Relaxed structures: BaGeAs2O8

One point defect at a time was put into BaGeAs2O8: O vacancy (site 3 of 3); Ge-on-As antisite; Ge interstitial. The perfect cell has 36 atoms. Its lattice was held, and the atoms relaxed.

A neutral O vacancy (site 3 of 3) in BaGeAs2O8 (C2/m), 36-atom cell, relaxed in HSE06:
35
Lattice="-0.4969 0 7.8235 8.1868 0 -0.0881 -4.0934 7.9719 0.044" pbc="T T T"
Ba 4.101 2.492 0.003
Ba 0.136 5.415 0.077
O 1.507 2.956 0.833
O -2.468 5.262 0.857
O 1.318 7.797 0.872
As 5.091 5.319 2.293
O 0.012 1.334 2.414
As 0.957 2.739 2.374
O 4.1 6.7 2.379
O 4.072 1.423 2.473
O 4.064 3.993 2.508
As 0.74 7.768 2.488
O -0.098 4.084 2.648
O 6.179 0.096 3.504
O -1.995 5.464 3.65
O 2.023 2.72 3.656
Ge -0.241 0.016 3.801
Ge 3.863 2.627 3.838
O 1.6 0.043 4.051
O 5.689 2.759 4.13
Ge -0.296 5.152 4.154
O 1.51 5.36 4.163
O 3.739 6.65 5.12
O -0.352 1.289 5.221
O 3.695 1.329 5.219
O 3.626 3.913 5.262
O -0.474 6.586 5.343
As 2.619 0.016 5.373
As 2.705 5.331 5.365
As -1.458 2.532 5.493
O -0.497 3.971 5.506
O 2.028 0.069 6.916
O 6.16 2.35 6.941
O 2.156 5.458 6.921
Ba 3.398 7.91 7.736

A neutral O vacancy (site 3 of 3) in BaGeAs2O8 (C2/m), 36-atom cell, relaxed in PBEsol:
35
Lattice="-0.5265 0 7.7521 8.0939 0 -0.1242 -4.047 8.0035 0.0621" pbc="T T T"
Ba 4.031 2.502 -0.036
Ba 0.137 5.426 0.076
O 1.466 2.955 0.776
O -2.452 5.356 0.827
O 1.308 7.792 0.853
As 4.993 5.347 2.234
As 0.906 2.742 2.33
O 3.952 6.716 2.334
O -0.062 1.329 2.363
O 3.957 1.414 2.394
O 3.974 3.981 2.396
As 0.688 7.773 2.468
O -0.166 4.111 2.577
O 6.039 0.103 3.538
Ge 7.826 0.017 3.657
O 1.944 2.739 3.661
O -2.045 5.493 3.69
Ge 3.806 2.632 3.77
O 1.599 0.052 3.946
O 5.655 2.774 3.996
O 1.521 5.381 4.047
Ge -0.304 5.181 4.103
O 3.728 6.689 5.112
O -0.312 1.294 5.218
O 3.681 1.344 5.179
O 3.629 3.925 5.211
As 2.585 0.02 5.318
As 2.68 5.349 5.312
O -0.436 6.614 5.325
As -1.444 2.549 5.457
O -0.459 3.997 5.481
O 1.988 0.082 6.874
O 6.059 2.375 6.878
O 2.112 5.45 6.879
Ba 3.326 7.931 7.64

A neutral O vacancy (site 3 of 3) in BaGeAs2O8 (C2/m), 36-atom cell, relaxed in r2SCAN:
35
Lattice="-0.544 0 7.7916 8.1102 0 -0.1419 -4.0551 7.9858 0.071" pbc="T T T"
Ba 4.059 2.527 -0.034
Ba 0.108 5.418 0.057
O 1.448 2.895 0.798
O -2.504 5.327 0.859
O 1.319 7.834 0.856
As 4.985 5.336 2.252
O -0.078 1.336 2.422
O 3.966 1.412 2.426
As 0.899 2.726 2.351
O 3.973 3.984 2.44
O 3.967 6.703 2.366
As 0.694 7.772 2.457
O -0.144 4.1 2.593
O 6.047 0.086 3.517
Ge 7.824 0.016 3.672
O 1.953 2.723 3.654
O -2.031 5.467 3.678
Ge 3.802 2.627 3.791
O 1.57 0.044 3.999
O 5.64 2.755 4.03
Ge -0.301 5.172 4.105
O 1.513 5.359 4.084
O 3.701 6.669 5.12
O -0.353 1.29 5.24
O 3.656 1.342 5.189
O 3.621 3.925 5.211
As 2.59 0.011 5.329
As 2.671 5.332 5.33
O -0.439 6.607 5.304
As -1.452 2.558 5.48
O -0.465 3.986 5.463
O 2.008 0.032 6.881
O 6.086 2.429 6.883
O 2.103 5.416 6.888
Ba 3.348 7.933 7.688

A neutral Ge-on-As antisite in BaGeAs2O8 (C2/m), 36-atom cell, spin-polarized, relaxed in HSE06:
36
Lattice="-0.4969 0 7.8235 8.1868 0 -0.0881 -4.0934 7.9719 0.044" pbc="T T T"
Ba 4.111 2.625 -0.031
Ba 0.017 5.347 0.013
O 5.533 0 0.767
O 1.5 2.82 0.871
O -2.593 5.152 0.915
As 4.968 0 2.319
O -0.064 1.278 2.444
As 0.909 2.687 2.407
As 5.003 5.285 2.363
O 4.03 6.694 2.4
O 4.003 1.385 2.494
O -0.09 6.587 2.539
O -0.147 4.005 2.623
O 3.947 3.966 2.579
O 6.07 0 3.582
Ge 7.873 0 3.716
O 1.973 2.508 3.702
O -2.121 5.464 3.747
Ge 3.842 2.64 3.928
O 1.64 0 4.019
Ge -0.251 5.332 3.972
O 5.693 2.717 4.051
O 1.599 5.255 4.095
O 3.725 6.685 5.126
O -0.368 1.286 5.17
O 3.731 1.42 5.283
O -0.441 4.019 5.339
O 3.653 3.953 5.294
O -0.362 6.552 5.327
As -1.41 2.626 5.41
As 2.683 5.346 5.366
Ge 2.75 0 5.509
O 6.24 2.5 6.88
O 2.146 5.472 6.924
O 2.065 0 7.058
Ba 7.688 0 7.652

A neutral Ge-on-As antisite in BaGeAs2O8 (C2/m), 36-atom cell, spin-polarized, relaxed in PBEsol:
36
Lattice="-0.5265 0 7.7521 8.0939 0 -0.1242 -4.047 8.0035 0.0621" pbc="T T T"
O 5.494 0 0.725
O 1.461 2.731 0.8
O -2.586 5.272 0.862
As 4.922 0 2.291
As 0.854 2.683 2.349
As 4.901 5.32 2.287
O -0.172 1.299 2.429
O 3.911 1.387 2.424
O 3.875 6.704 2.367
O 3.873 3.948 2.453
O -0.174 4.056 2.516
O -0.136 6.617 2.486
O 5.976 0 3.62
Ge 7.827 0 3.704
O 1.9 2.592 3.701
O -2.147 5.411 3.764
O 1.584 0 3.92
Ge 3.793 2.648 3.856
O 5.66 2.73 3.932
Ge -0.254 5.355 3.918
O 1.614 5.273 3.994
O -0.359 1.288 5.231
O 3.7 1.419 5.217
O 3.657 3.96 5.242
O 3.688 6.715 5.169
O -0.39 4.044 5.304
As 2.649 5.349 5.339
O -0.347 6.585 5.279
Ge 2.645 0 5.358
As -1.398 2.655 5.401
O 6.122 2.593 6.84
O 2.075 5.41 6.902
O 2.048 0 6.975
Ba -0.499 0 7.714
Ba 3.522 2.584 7.683
Ba -0.525 5.419 7.745

A neutral Ge-on-As antisite in BaGeAs2O8 (C2/m), 36-atom cell, spin-polarized, relaxed in r2SCAN:
36
Lattice="-0.544 0 7.7916 8.1102 0 -0.1419 -4.0551 7.9858 0.071" pbc="T T T"
Ba 4.057 2.614 -0.07
Ba 0.002 5.372 0.001
O 5.481 0 0.731
O 1.443 2.774 0.841
O -2.613 5.212 0.912
As 4.902 0 2.284
As 4.899 5.303 2.31
O -0.151 1.287 2.447
O 3.918 1.384 2.443
As 0.844 2.682 2.381
O 3.904 6.699 2.376
O 3.861 3.959 2.509
O -0.138 6.602 2.514
O -0.194 4.027 2.58
O 5.972 0 3.584
Ge 7.79 0 3.681
O 1.904 2.516 3.7
O -2.151 5.47 3.771
Ge 3.793 2.637 3.875
Ge -0.262 5.349 3.946
O 1.598 0 3.96
O 5.647 2.731 3.958
O 1.591 5.255 4.029
O 3.686 6.697 5.127
O -0.369 1.289 5.198
O 3.703 1.415 5.228
O 3.639 3.957 5.241
O -0.416 4.029 5.312
As 2.649 5.341 5.334
O -0.352 6.571 5.299
Ge 2.694 0 5.434
As -1.406 2.644 5.405
O 6.15 2.559 6.823
O 2.095 5.427 6.893
O 2.043 0 7.006
Ba -0.522 0 7.731

A neutral Ge interstitial in BaGeAs2O8 (C2/m), 36-atom cell, relaxed in HSE06:
37
Lattice="-0.4969 0 7.8235 8.1868 0 -0.0881 -4.0934 7.9719 0.044" pbc="T T T"
Ba 4.048 2.619 0
Ba 0.207 5.503 0.041
Ba -3.843 7.823 0.102
O 5.615 0.036 0.79
O 1.552 2.602 0.795
O -2.634 5.327 0.828
As 5.067 0.029 2.346
As 0.926 2.648 2.328
As 5.021 5.316 2.305
O 0.004 4.071 2.42
O -0.047 1.268 2.471
O 4.067 1.393 2.522
O 4.032 3.949 2.509
O -0.034 6.633 2.506
O 4.028 6.684 2.478
O 6.156 0.063 3.615
O 1.989 2.654 3.611
O -2.013 5.257 3.599
Ge -0.136 0.023 3.92
Ge 3.783 2.669 3.88
Ge -0.141 5.31 3.86
O 1.672 5.371 4.045
O -2.406 7.887 4.061
O 5.574 2.679 4.415
O -0.386 4.091 5.185
O 3.818 6.57 5.174
O -0.308 6.658 5.204
O -0.327 1.179 5.262
O 3.535 1.411 5.266
O 3.508 3.879 5.306
As 2.674 5.355 5.381
As -1.407 7.922 5.397
Ge 6.096 1.187 5.696
As -2.091 4.025 5.67
O 6.248 2.79 6.835
O 2.136 5.438 6.944
O -1.905 7.83 6.975

A neutral Ge interstitial in BaGeAs2O8 (C2/m), 36-atom cell, relaxed in PBEsol:
37
Lattice="-0.5265 0 7.7521 8.0939 0 -0.1242 -4.047 8.0035 0.0621" pbc="T T T"
Ba 4.008 2.626 -0.021
Ba 0.213 5.521 0.039
Ba -3.788 7.861 0.117
O 5.538 0.028 0.712
O 1.513 2.618 0.741
O -2.601 5.36 0.798
As 4.932 5.341 2.243
As 4.975 0.024 2.281
As 0.876 2.66 2.284
O -0.114 1.266 2.41
O 3.955 1.4 2.436
O 3.923 3.959 2.418
O -0.065 4.094 2.368
O 3.914 6.716 2.41
O -0.101 6.65 2.458
O 6.033 0.065 3.605
O 1.904 2.665 3.622
O -2.046 5.276 3.636
Ge 3.72 2.68 3.813
Ge -0.151 5.324 3.832
Ge -0.144 0.031 3.884
O 1.682 5.396 3.944
O -2.352 7.919 3.971
O 5.529 2.684 4.31
O 3.819 6.603 5.14
O -0.296 1.191 5.239
O 3.512 1.423 5.23
O -0.351 4.1 5.177
O -0.272 6.678 5.193
O 3.482 3.889 5.273
As 2.645 5.389 5.334
As -1.397 7.948 5.364
Ge 5.995 1.18 5.624
As -2.092 4.043 5.652
O 6.136 2.788 6.791
O 2.108 5.477 6.911
O -1.893 7.856 6.958

A neutral Ge interstitial in BaGeAs2O8 (C2/m), 36-atom cell, relaxed in r2SCAN:
37
Lattice="-0.544 0 7.7916 8.1102 0 -0.1419 -4.0551 7.9858 0.071" pbc="T T T"
Ba 4.022 2.63 -0.027
Ba 0.233 5.499 0.048
Ba -3.788 7.85 0.132
O 5.532 0.046 0.736
O 1.502 2.627 0.771
O -2.626 5.314 0.835
As 4.972 0.031 2.293
As 0.865 2.657 2.306
As 4.934 5.321 2.257
O -0.11 1.271 2.44
O -0.071 4.078 2.405
O 3.932 6.693 2.42
O 3.965 1.396 2.474
O 3.933 3.955 2.463
O -0.097 6.645 2.483
O 6.052 0.059 3.58
O 1.909 2.66 3.613
O -2.045 5.274 3.634
Ge 3.71 2.674 3.838
Ge -0.169 5.32 3.845
Ge -0.158 0.024 3.893
O 1.652 5.384 3.981
O -2.386 7.906 4.018
O 5.515 2.678 4.347
O 3.798 6.581 5.123
O -0.322 1.184 5.239
O 3.486 1.418 5.231
O -0.372 4.094 5.18
O -0.299 6.67 5.192
O 3.458 3.883 5.271
As 2.639 5.374 5.338
As -1.412 7.932 5.382
Ge 6.019 1.18 5.629
As -2.081 4.02 5.684
O 6.189 2.773 6.791
O 2.113 5.465 6.909
O -1.904 7.837 6.967
